Relaxed structures: YGaI

In YGaI, every Ga atom was replaced by Al, Fe or In. Each began in the structure of YGaI, and the atoms and the lattice relaxed within its symmetry.

YGaI (P-3m1), relaxed in r2SCAN+D3(BJ) (VASP):
{"group": "P-3m1", "cell": {"a": 4.155, "c": 11.468}, "sites": [["Ga", "2d", "1/3", "2/3", 0.0286], ["I", "2d", "1/3", "2/3", 0.6504], ["Y", "2c", 0, 0, 0.1754]]}

YGaI (P-3m1), relaxed in rev-vdW-DF2 (VASP):
{"group": "P-3m1", "cell": {"a": 4.165, "c": 11.369}, "sites": [["Ga", "2d", "1/3", "2/3", 0.0297], ["I", "2d", "1/3", "2/3", 0.6487], ["Y", "2c", 0, 0, 0.1764]]}

YGaI (P-3m1), relaxed in vdW-DF2 (VASP):
{"group": "P-3m1", "cell": {"a": 4.319, "c": 11.788}, "sites": [["Ga", "2d", "1/3", "2/3", 0.0372], ["I", "2d", "1/3", "2/3", 0.6522], ["Y", "2c", 0, 0, 0.1742]]}

YAlI (P-3m1), relaxed in rev-vdW-DF2 (VASP):
{"group": "P-3m1", "cell": {"a": 4.252, "c": 11.339}, "sites": [["Al", "2d", "1/3", "2/3", 0.0204], ["I", "2d", "1/3", "2/3", 0.6477], ["Y", "2c", 0, 0, 0.1803]]}

YAlI (P-3m1), relaxed in vdW-DF2 (VASP):
{"group": "P-3m1", "cell": {"a": 4.336, "c": 11.782}, "sites": [["Al", "2d", "1/3", "2/3", 0.0226], ["I", "2d", "1/3", "2/3", 0.6516], ["Y", "2c", 0, 0, 0.1762]]}

YFeI (P-3m1), spin-polarized, relaxed in rev-vdW-DF2 (VASP):
{"group": "P-3m1", "cell": {"a": 3.918, "c": 11.642}, "sites": [["Fe", "2d", "1/3", "2/3", 0.0039], ["I", "2d", "1/3", "2/3", 0.6498], ["Y", "2c", 0, 0, 0.1653]]}

YFeI (P-3m1), spin-polarized, relaxed in vdW-DF2 (VASP):
{"group": "P-3m1", "cell": {"a": 4.056, "c": 11.994}, "sites": [["Fe", "2d", "1/3", "2/3", 0.0036], ["I", "2d", "1/3", "2/3", 0.6545], ["Y", "2c", 0, 0, 0.1622]]}

YInI (P-3m1), relaxed in rev-vdW-DF2 (VASP):
{"group": "P-3m1", "cell": {"a": 4.473, "c": 11.293}, "sites": [["I", "2d", "1/3", "2/3", 0.6451], ["In", "2d", "1/3", "2/3", 0.0456], ["Y", "2c", 0, 0, 0.1898]]}

YInI (P-3m1), relaxed in vdW-DF2 (VASP):
{"group": "P-3m1", "cell": {"a": 4.619, "c": 11.768}, "sites": [["I", "2d", "1/3", "2/3", 0.6472], ["In", "2d", "1/3", "2/3", 0.0504], ["Y", "2c", 0, 0, 0.1891]]}

YFeI (P-3m1), held on the lattice of YGaI, spin-polarized, relaxed in r2SCAN+D3(BJ) (VASP):
{"group": "P-3m1", "cell": {"a": 4.155, "c": 11.468}, "sites": [["Fe", "2d", "1/3", "2/3", 0.9995], ["I", "2d", "1/3", "2/3", 0.6556], ["Y", "2c", 0, 0, 0.1632]]}

YFeI (P-3m1), held on the lattice of YGaI, spin-polarized, relaxed in rev-vdW-DF2 (VASP):
{"group": "P-3m1", "cell": {"a": 4.165, "c": 11.369}, "sites": [["Fe", "2d", "1/3", "2/3", 0.0017], ["I", "2d", "1/3", "2/3", 0.6561], ["Y", "2c", 0, 0, 0.1615]]}

YFeI (P-3m1), held on the lattice of YGaI, spin-polarized, relaxed in vdW-DF2 (VASP):
{"group": "P-3m1", "cell": {"a": 4.32, "c": 11.783}, "sites": [["Fe", "2d", "1/3", "2/3", 0.0018], ["I", "2d", "1/3", "2/3", 0.6623], ["Y", "2c", 0, 0, 0.1575]]}
